MgZnCl4 (Pc)

This crystal was derived from ZnCl2 (Pna21) by replacing 50% of the Zn by Mg in an ordered pattern.

Method
Structure relaxed by r2SCAN in the program VASP. Also run on that structure: the hybrid HSEsol (VASP). Relaxed separately: PBEsol (VASP).

Computing times, on virtual CPUs of a shared Intel Xeon server
Method | k-points | One run
r2SCAN (VASP) | 4×4×4 | not given
r2SCAN (GPAW) | 4×4×4 | 5.2 min on 8 CPUs
PBEsol (VASP) | 4×4×4 | not given
LAK (VASP) | 4×4×4 | not given
HSEsol (VASP) | 2×2×3 | not given
One run is the wall time to compute the 12-atom cell from scratch, at fixed geometry with those k-points, plus any analysis of its bands, orbitals and charges, which differs between methods.

Properties
Property | Method and value
Band gap (eV) | r2SCAN gives 5.35, HSEsol gives 6.04, PBEsol gives 4.59
Formation energy (eV/atom) | r2SCAN gives −1.704, PBEsol gives −1.484
Volume per atom (Å³) | r2SCAN gives 26.69, PBEsol gives 26.93
Harmonic-mean electron mass (m_e) | r2SCAN gives 0.472, PBEsol gives 0.458

In r2SCAN the gap is direct; the valence edge is mainly Cl p; the conduction edge is mainly Zn s and Cl s. The machine-learned potential SevenNet-l3i5 disagrees on the volume per atom, giving 31.46 Å³. Local-orbital LDA in the program SIESTA disagrees on the volume per atom, giving 23.04 Å³.

Stability
At 0 K, the machine-learned potential SevenNet-l3i5 finds no imaginary vibration in a supercell of 48 atoms.

Structure
The crystal is monoclinic (Pc). Its primitive cell in fractional coordinates:
a, b, c = 6.527, 7.916, 6.199 Å; α, β, γ = 89.89°, 90°, 90°
Cl 0.5756 0.8612 0.997
Cl 0.4145 0.1296 0.4918
Cl 0.9244 0.3612 0.497
Cl 0.0855 0.6296 0.9918
Cl 0.0663 0.1234 0.0077
Cl 0.9326 0.8855 0.4978
Cl 0.4337 0.6234 0.5077
Cl 0.5674 0.3855 0.9978
Mg 0.5843 0.3751 0.377
Mg 0.9157 0.8751 0.877
Zn 0.4145 0.6252 0.8745
Zn 0.0855 0.1252 0.3745

Mg has 4 Cl at 2.34 to 2.35 Å; Zn has 4 Cl at 2.27 to 2.28 Å.